Monoclinic C16H10CdN4S4 from first principles

This crystal was built from C16H10HgN4S4 (C2) by replacing Hg by Cd.

The geometry is from rVV10 (our DFT code, 420 eV cutoff) under symmetry constraints. Single-point runs followed with the hybrid HSE06+D3(BJ) (VASP).

Computing times, on virtual CPUs of a shared AMD EPYC server
Method | k-points | One run
rVV10 (our DFT code) | 4×3×4 | 93 s on 1 CPU
r2SCAN+D3(BJ) (VASP) | 4×3×4 | not given
SCAN+rVV10 (VASP) | 4×3×4 | not given
CAM-B3LYP (VASP) | 2×2×2 | not given
HSE06+D3(BJ) (VASP) | 2×2×2 | not given
One run is the wall time to compute the 35-atom cell from scratch, at fixed geometry with those k-points, plus any analysis of its bands, orbitals and charges, which differs between methods.

The formation energy's elemental references include diamond-cubic C and the S8 molecule.

Method | Band gap (eV) | Formation energy (eV/atom) | Volume per atom (Å³)
rVV10 | 2.50 | −0.038 | 12.11
HSE06+D3(BJ) | 3.53 | n/a | n/a

In rVV10 the gap is indirect; the valence edge is mainly S p and C p; the conduction edge is mainly C p and Cd s. CAM-B3LYP typically makes a semiconductor's gap 2.5 eV too wide. The hybrid CAM-B3LYP in the program VASP disagrees on the band gap, giving 7.40 eV. The machine-learned potential MACE-MPA-0+D3(BJ) has no result, as it relaxes the crystal to another structure.

Monoclinic, C2 (No. 5), with a = 23.536 Å, b = 4.624 Å, c = 8.236 Å, β = 109.0°
H 4c (0.0904, 0.455, 0.214), 4c (0.1339, 0.158, 0.477), 4c (0.2827, 0.317, 0.501), 4c (0.2414, 0.275, 0.744), 4c (0.2866, 0.559, 0.011)
C 4c (0.4446, 0.249, 0.247), 4c (0.3790, 0.938, 0.077), 4c (0.1481, 0.272, 0.082), 4c (0.1262, 0.301, 0.221), 4c (0.1510, 0.137, 0.370), 4c (0.3020, 0.444, 0.618), 4c (0.2209, 0.918, 0.246), 4c (0.1961, 0.080, 0.096)
N 4c (0.4258, 0.127, 0.091), 4c (0.1396, 0.408, 0.788)
S 4c (0.0033, 0.995, 0.302), 4c (0.4022, 0.122, 0.370)
Cd 2a (0, 0.911, 0)